Crystal record: Hf5Ni (P63/mmc)

This crystal was modelled from Ti5Ni (P63/mmc) by replacing Ti by Hf.

Method
The geometry is from r2SCAN (VASP, 450 eV cutoff) under symmetry constraints. Values from PBEsol (VASP) and the machine-learned potential MACE-MPA-0 follow a separate relaxation.

Computing times, on virtual CPUs of a shared Intel Xeon server
Method | k-points | One run
r2SCAN (VASP) | 6×6×4 | 5 min on 8 CPUs
PBEsol (VASP) | 6×6×4 | 3.7 min on 2 CPUs
MACE-MPA-0 | n/a | under 1 s on 1 CPU
One run is the wall time to compute the 12-atom cell from scratch, at fixed geometry with those k-points, plus any analysis of its bands, orbitals and charges, which differs between methods.

A machine-learned potential finds that this structure, once disturbed, distorts and gains at least 10 meV per atom. The properties listed below are for a state with no moment on Ni. The density of states is a broadened average over interpolated bands, and can be 20% or more from the value at the Fermi level itself.

Structure
data_Hf5Ni
_symmetry_space_group_name_H-M 'P63/mmc'
_symmetry_Int_Tables_number 194
_cell_length_a 5.934
_cell_length_b 5.934
_cell_length_c 7.925
_cell_angle_alpha 90
_cell_angle_beta 90
_cell_angle_gamma 120
loop_
_atom_site_label
_atom_site_fract_x
_atom_site_fract_y
_atom_site_fract_z
Hf1 0.3333 0.6667 0.0698
Hf2 0.3338 0.1669 0.25
Ni1 0 0 0

Stability
At 0 K, MACE-MPA-0 finds no imaginary vibration in a supercell of 48 atoms.

Properties
Formation energy (eV/atom): r2SCAN gives −0.077, PBEsol gives −0.093, MACE-MPA-0 gives −0.083
Volume per atom (Å³): r2SCAN gives 20.14, PBEsol gives 19.62, MACE-MPA-0 gives 20.32
Bulk modulus (GPa): MACE-MPA-0 gives 122
Density of states within 0.4 eV of E_F (states/eV per atom): r2SCAN gives 0.91, PBEsol gives 0.95

It has no band gap in r2SCAN, and the states at the Fermi level are mainly Hf d and Hf p.